Al10As5P3Sb2 (Pm)

Al10As5P3Sb2 was derived from In5As4Sb (R-3m; itself made from InAs by substitution) by replacing In by Al, then replacing 37.5% of the As by P in an ordered pattern.

Structure relaxed by PBEsol in the program VASP. Relaxed separately: the machine-learned potential PET-OMat-S.

Computing times, on virtual CPUs of a shared Intel Xeon server
Method | k-points | One run
PBEsol (VASP) | 12×7×3 | 4.4 min on 2 CPUs
r2SCAN (VASP) | 12×7×3 | 4 min on 8 CPUs
r2SCAN-L (VASP) | 12×7×3 | 2.8 min on 8 CPUs
PET-OMat-S | n/a | under 1 s on 1 CPU
One run is the wall time to compute the 20-atom cell from scratch, at fixed geometry with those k-points, plus any analysis of its bands, orbitals and charges, which differs between methods.

The formation energy's elemental references include orthorhombic P. The density of states is a broadened average over interpolated bands, and can be 20% or more from the value at the Fermi level itself.

Method | Formation energy (eV/atom) | Volume per atom (Å³) | Bulk modulus (GPa) | Density of states within 0.4 eV of E_F (states/eV per atom)
PBEsol | −0.225 | 18.47 | n/a | 0.31
PET-OMat-S | −0.197 | 19.00 | 70 | n/a

It has no band gap in PBEsol.

At 0 K, PET-OMat-S finds no imaginary vibration in a supercell of 80 atoms. Its PBEsol energy of mixing from Al5As4Sb and Al5P4Sb in the R-3m structure is +8 meV/atom.

The crystal is monoclinic (Pm). Its primitive cell in fractional coordinates:
a, b, c = 3.668, 6.389, 15.895 Å; α, β, γ = 97.47°, 90°, 90°
P 0 0.0946 0.2883
P 0 0.909 0.7124
P 0 0.2996 0.9034
As 0.5 0.5955 0.29
As 0.5 0.4042 0.7112
As 0.5 0.8018 0.9025
As 0 0.6971 0.094
As 0.5 0.1984 0.0962
Al 0 0.8002 0.3749
Al 0.5 0.2802 0.3721
Al 0 0.1987 0.6256
Al 0.5 0.7242 0.6311
Al 0.5 0.1086 0.8128
Al 0 0.598 0.8124
Al 0 0.0062 0.9975
Al 0.5 0.4901 0.9945
Al 0.5 0.8976 0.1898
Al 0 0.395 0.1896
Sb 0.5 0.9994 0.4997
Sb 0 0.5016 0.502